Relaxed structures: Mg2SiO4

In Mg2SiO4, one Mg atom in 8 was replaced by As or Nb. All runs used one cell of 28 atoms, in which the atoms and the lattice relaxed.

Mg2SiO4 (I41/amd), relaxed in r2SCAN (VASP):
{"group": "I4_1/amd", "origin": 2, "cell": {"a": 5.694, "c": 8.051}, "sites": [["Mg", "8c", 0, 0, 0], ["O", "16h", 0, 0.0112, 0.2556], ["Si", "4b", 0, 0.25, 0.375]]}

Mg2SiO4 (started in I41/amd), relaxed in HSE06 (VASP):
{"group": "Fd-3m", "origin": 2, "cell": {"a": 8.058}, "sites": [["Mg", "16c", 0, 0, 0], ["O", "32e", 0.0059, 0.0059, 0.7441], ["Si", "8b", 0.125, 0.125, 0.625]]}

As substituting for Mg in Mg2SiO4 (I41/amd), 1 in 8, spin-polarized, relaxed in r2SCAN (VASP):
{"group": "P2/m", "cell": {"a": 5.715, "b": 5.769, "c": 8.284, "beta": 92.62}, "sites": [["As", "1d", 0.5, 0, 0], ["Mg", "1a", 0, 0, 0], ["Mg", "1f", 0, 0.5, 0.5], ["Mg", "1h", 0.5, 0.5, 0.5], ["Mg", "4o", 0.2564, 0.2462, 0.7489], ["O", "2m", 0.0042, 0, 0.2571], ["O", "2m", 0.4778, 0, 0.285], ["O", "2n", 0.0057, 0.5, 0.2478], ["O", "2n", 0.4893, 0.5, 0.2492], ["O", "4o", 0.2395, 0.2709, 0.0161], ["O", "4o", 0.2423, 0.2414, 0.4981], ["Si", "2m", 0.2393, 0, 0.3868], ["Si", "2n", 0.2408, 0.5, 0.1376]]}

As substituting for Mg in Mg2SiO4 (I41/amd), 1 in 8, spin-polarized, relaxed in PBEsol (VASP):
{"group": "P2/m", "cell": {"a": 5.732, "b": 5.795, "c": 8.284, "beta": 92.56}, "sites": [["As", "1d", 0.5, 0, 0], ["Mg", "1a", 0, 0, 0], ["Mg", "1f", 0, 0.5, 0.5], ["Mg", "1h", 0.5, 0.5, 0.5], ["Mg", "4o", 0.2561, 0.2464, 0.7497], ["O", "2m", 0.004, 0, 0.2568], ["O", "2m", 0.4777, 0, 0.2823], ["O", "2n", 0.0052, 0.5, 0.2482], ["O", "2n", 0.4898, 0.5, 0.2495], ["O", "4o", 0.2398, 0.2707, 0.0154], ["O", "4o", 0.2429, 0.2415, 0.4983], ["Si", "2m", 0.2393, 0, 0.3866], ["Si", "2n", 0.2409, 0.5, 0.1375]]}

As substituting for Mg in Mg2SiO4 (I41/amd), 1 in 8, spin-polarized, relaxed in HSE06 (VASP):
{"group": "P2/m", "cell": {"a": 5.713, "b": 5.76, "c": 8.31, "beta": 92.62}, "sites": [["As", "1d", 0.5, 0, 0], ["Mg", "1a", 0, 0, 0], ["Mg", "1f", 0, 0.5, 0.5], ["Mg", "1h", 0.5, 0.5, 0.5], ["Mg", "4o", 0.2565, 0.2459, 0.7478], ["O", "2m", 0.0044, 0, 0.2577], ["O", "2m", 0.4772, 0, 0.2852], ["O", "2n", 0.0063, 0.5, 0.247], ["O", "2n", 0.4891, 0.5, 0.2493], ["O", "4o", 0.2416, 0.2699, 0.0174], ["O", "4o", 0.2421, 0.2411, 0.4976], ["Si", "2m", 0.2395, 0, 0.3866], ["Si", "2n", 0.2414, 0.5, 0.1376]]}

Nb substituting for Mg in Mg2SiO4 (I41/amd), 1 in 8, spin-polarized, relaxed in r2SCAN (VASP):
{"group": "P2/m", "cell": {"a": 5.731, "b": 5.805, "c": 8.146, "beta": 91.43}, "sites": [["Mg", "1a", 0, 0, 0], ["Mg", "1f", 0, 0.5, 0.5], ["Mg", "1h", 0.5, 0.5, 0.5], ["Mg", "4o", 0.2512, 0.2499, 0.7502], ["Nb", "1d", 0.5, 0, 0], ["O", "2m", 0.0067, 0, 0.257], ["O", "2m", 0.4788, 0, 0.2693], ["O", "2n", 0.0079, 0.5, 0.2495], ["O", "2n", 0.4889, 0.5, 0.2475], ["O", "4o", 0.2385, 0.2726, 0.012], ["O", "4o", 0.2466, 0.2386, 0.4966], ["Si", "2m", 0.2427, 0, 0.382], ["Si", "2n", 0.243, 0.5, 0.1335]]}

Nb substituting for Mg in Mg2SiO4 (I41/amd), 1 in 8, spin-polarized, relaxed in PBEsol (VASP):
{"group": "P2/m", "cell": {"a": 5.745, "b": 5.809, "c": 8.174, "beta": 91.44}, "sites": [["Mg", "1a", 0, 0, 0], ["Mg", "1f", 0, 0.5, 0.5], ["Mg", "1h", 0.5, 0.5, 0.5], ["Mg", "4o", 0.2518, 0.2488, 0.7507], ["Nb", "1d", 0.5, 0, 0], ["O", "2m", 0.0056, 0, 0.2567], ["O", "2m", 0.4767, 0, 0.2663], ["O", "2n", 0.0071, 0.5, 0.249], ["O", "2n", 0.4909, 0.5, 0.2488], ["O", "4o", 0.2421, 0.2707, 0.0133], ["O", "4o", 0.247, 0.2388, 0.497], ["Si", "2m", 0.2419, 0, 0.3817], ["Si", "2n", 0.2447, 0.5, 0.135]]}
